Relaxed structures: TaPd3

Films of TaPd3 with (100) faces were cut to different thicknesses. Each has the bulk's composition, and bare surfaces. Indices refer to the conventional cell of the ordered crystal (Pmmn). On the hexagonal axes of the simpler crystal in which Pd and Ta aren't told apart, (100) is of the type {0001}. The in-plane lattice was held at the bulk's, and all atoms relaxed.

The (100) surface of TaPd3 (Pmmn), 4.5 Å film, relaxed in r2SCAN:
8
Lattice="5.4901 0 0 0 4.8587 0 0 0 15.2654" pbc="T T F"
Pd 0 0.736 6.343
Pd 1.371 3.222 6.48
Pd 4.119 3.222 6.48
Ta 2.745 0.683 6.788
Ta 0 4.176 8.477
Pd 1.374 1.637 8.785
Pd 4.116 1.637 8.785
Pd 2.745 4.123 8.923

The (100) surface of TaPd3 (Pmmn), 4.5 Å film, relaxed in PBEsol:
8
Lattice="5.4637 0 0 0 4.8326 0 0 0 15.2654" pbc="T T F"
Pd 0 0.747 6.384
Pd 1.362 3.216 6.493
Pd 4.101 3.216 6.493
Ta 2.732 0.704 6.766
Ta 0 4.129 8.499
Pd 1.369 1.616 8.772
Pd 4.094 1.616 8.772
Pd 2.732 4.085 8.881

The (100) surface of TaPd3 (Pmmn), 6.8 Å film, relaxed in r2SCAN:
12
Lattice="5.4901 0 0 0 4.8587 0 0 0 17.5308" pbc="T T F"
Pd 0 0.761 6.457
Pd 1.353 3.244 6.514
Pd 4.138 3.244 6.514
Ta 2.745 0.772 6.659
Pd 1.359 1.601 8.765
Pd 4.131 1.601 8.765
Ta 0 4.095 8.765
Pd 2.745 4.089 8.765
Ta 2.745 0.772 10.872
Pd 1.353 3.244 11.017
Pd 4.138 3.244 11.017
Pd 0 0.761 11.074

The (100) surface of TaPd3 (Pmmn), 6.8 Å film, relaxed in PBEsol:
12
Lattice="5.4637 0 0 0 4.8326 0 0 0 17.5308" pbc="T T F"
Pd 0 0.76 6.477
Pd 1.345 3.228 6.534
Pd 4.119 3.228 6.534
Ta 2.732 0.771 6.661
Pd 1.354 1.59 8.765
Pd 4.11 1.59 8.765
Ta 0 4.066 8.765
Pd 2.732 4.062 8.765
Ta 2.732 0.771 10.87
Pd 1.345 3.228 10.997
Pd 4.119 3.228 10.997
Pd 0 0.76 11.054

The (100) surface of TaPd3 (Pmmn), 9.1 Å film, relaxed in r2SCAN:
16
Lattice="5.4901 0 0 0 4.8587 0 0 0 19.7962" pbc="T T F"
Pd 0 0.793 6.426
Pd 1.363 3.269 6.472
Pd 4.127 3.269 6.472
Ta 2.745 0.741 6.705
Ta 0 4.108 8.646
Pd 1.367 1.651 8.76
Pd 4.123 1.651 8.76
Pd 2.745 4.132 8.823
Pd 0 0.727 10.973
Pd 1.378 3.208 11.036
Pd 4.112 3.208 11.036
Ta 2.745 0.751 11.15
Ta 0 4.117 13.092
Pd 1.382 1.59 13.324
Pd 4.108 1.59 13.324
Pd 2.745 4.066 13.37

The (100) surface of TaPd3 (Pmmn), 9.1 Å film, relaxed in PBEsol:
16
Lattice="5.4637 0 0 0 4.8326 0 0 0 19.7962" pbc="T T F"
Pd 0 0.782 6.462
Pd 1.354 3.241 6.508
Pd 4.11 3.241 6.508
Ta 2.732 0.742 6.699
Ta 0 4.076 8.674
Pd 1.362 1.63 8.772
Pd 4.102 1.63 8.772
Pd 2.732 4.094 8.815
Pd 0 0.739 10.981
Pd 1.37 3.202 11.024
Pd 4.094 3.202 11.024
Ta 2.732 0.756 11.123
Ta 0 4.091 13.097
Pd 1.378 1.591 13.288
Pd 4.085 1.591 13.288
Pd 2.732 4.05 13.334

The (100) surface of TaPd3 (Pmmn), 11.3 Å film, relaxed in r2SCAN:
20
Lattice="5.4901 0 0 0 4.8587 0 0 0 22.0617" pbc="T T F"
Pd 0 0.784 6.416
Pd 1.36 3.266 6.475
Pd 4.13 3.266 6.475
Ta 2.745 0.751 6.683
Ta 0 4.098 8.664
Pd 1.361 1.615 8.755
Pd 4.129 1.615 8.755
Pd 2.745 4.094 8.801
Pd 0 0.72 11.031
Ta 2.745 0.775 11.031
Pd 1.366 3.194 11.031
Pd 4.124 3.194 11.031
Pd 1.361 1.615 13.306
Pd 4.129 1.615 13.306
Pd 2.745 4.094 13.261
Ta 0 4.098 13.397
Ta 2.745 0.751 15.379
Pd 0 0.784 15.646
Pd 1.36 3.266 15.586
Pd 4.13 3.266 15.586

The (100) surface of TaPd3 (Pmmn), 11.3 Å film, relaxed in PBEsol:
20
Lattice="5.4637 0 0 0 4.8326 0 0 0 22.0617" pbc="T T F"
Pd 0 0.78 6.456
Pd 1.352 3.244 6.514
Pd 4.112 3.244 6.514
Ta 2.732 0.753 6.693
Ta 0 4.071 8.69
Pd 1.356 1.605 8.772
Pd 4.108 1.605 8.772
Pd 2.732 4.066 8.808
Pd 0 0.731 11.031
Ta 2.732 0.775 11.031
Pd 1.36 3.185 11.031
Pd 4.104 3.185 11.031
Pd 1.356 1.605 13.289
Pd 4.108 1.605 13.289
Pd 2.732 4.066 13.253
Ta 0 4.071 13.371
Ta 2.732 0.753 15.369
Pd 1.352 3.244 15.548
Pd 4.112 3.244 15.548
Pd 0 0.78 15.605
